Ga6P3AsSb2 (Pm)

The starting structure is that of GaP (F-43m), with 1/3 of the P replaced by Sb and 1/6 of the P replaced by As in one ordered arrangement.

We optimised the atoms and lattice with plane-wave PBEsol in VASP, keeping the symmetry. We then ran r2SCAN+rVV10 (VASP) on the result. For comparison we relaxed it with the machine-learned potential SevenNet-0.

Computing times, on virtual CPUs of a shared server
Method | k-points | One run
PBEsol (VASP) | 4×6×3 | 3 min on 2 CPUs
r2SCAN+rVV10 (VASP) | 4×6×3 | 7.5 min on 4 CPUs
SevenNet-0 | n/a | under 1 s on 1 CPU
One run is the wall time to compute the 12-atom cell from scratch, at fixed geometry with those k-points, plus any analysis of its bands, orbitals and charges, which differs between methods.

The formation energy's elemental references include orthorhombic P.

The crystal is monoclinic (Pm). Its primitive cell in extended XYZ format, in Å:
12
Lattice="6.9896 0 0.0054 0 -4.0319 0 -0.0076 0 -9.8635" pbc="T T T"
P 3.538 -2.016 -7.494
P 6.944 0 -7.325
P 4.691 0 -0.767
Ga 6.832 0 -9.678
Ga 3.642 -2.016 -9.851
Ga 2.35 0 -6.823
Ga 1.046 -2.016 -3.346
Ga 5.794 -2.016 -6.585
Ga 4.751 0 -3.144
As 5.763 -2.016 -4.104
Sb 2.373 0 -4.204
Sb 1.155 -2.016 -0.753

At 0 K, SevenNet-0 finds no imaginary vibration in a supercell of 24 atoms.

Band gap (eV): PBEsol gives 0.00, r2SCAN+rVV10 gives 0.28
Formation energy (eV/atom): PBEsol gives −0.240, SevenNet-0 gives −0.280
Volume per atom (Å³): PBEsol gives 23.16, SevenNet-0 gives 23.78
Bulk modulus (GPa): SevenNet-0 gives 56

It has no band gap in PBEsol.